ZrTi2Nb2N5 (Imm2)

The starting structure is that of TiN (Fm-3m), with 1/5 of the Ti replaced by Zr and 2/5 of the Ti replaced by Nb in one ordered arrangement.

Structure relaxed by PBE in a DFT program. Relaxed separately: the machine-learned potential PET-OMat-S.

Computing times, on virtual CPUs of a shared Intel Xeon (Granite Rapids) server
Method | k-points | One run
PBE | 10×10×10 | 2.9 min on 2 CPUs
r2SCAN | 10×10×10 | 5.7 min on 1 CPU
PET-OMat-S | n/a | under 1 s on 1 CPU
One run is the wall time to compute the 10-atom cell from scratch, at fixed geometry with those k-points, plus any analysis of its bands, orbitals and charges, which differs between methods.

A machine-learned potential finds that this structure, once disturbed, distorts and gains at least 6 meV per atom. The density of states is a broadened average over interpolated bands, and can be 20% or more from the value at the Fermi level itself.

The crystal is orthorhombic (Imm2). Its primitive cell in POSCAR format:
ZrTi2Nb2N5
1.0
-3.0915 0 0
0 4.4026 0
1.5458 -2.2013 -7.7976
N Ti Zr Nb
5 2 1 2
Direct
0.206 0.706 0.412
0.797 0.297 0.5941
0.3938 0.8938 0.7875
0.9985 0.4985 0.997
0.6038 0.1038 0.2076
0.205 0.205 0.4099
0.7993 0.7993 0.5986
0.6026 0.6026 0.2052
0.9962 0.9962 0.9925
0.3978 0.3978 0.7956

Formation energy (eV/atom): PBE gives −1.401, PET-OMat-S gives −1.431
Volume per atom (Å³): PBE gives 10.61, PET-OMat-S gives 10.72
Density of states at E_F (states/eV per atom): PBE gives 0.45

It has no band gap in PBE, and the states at the Fermi level are mainly Ti d and Nb d.

At 0 K, PET-OMat-S finds it unstable, with imaginary vibration at the zone centre (down to 94i cm⁻¹).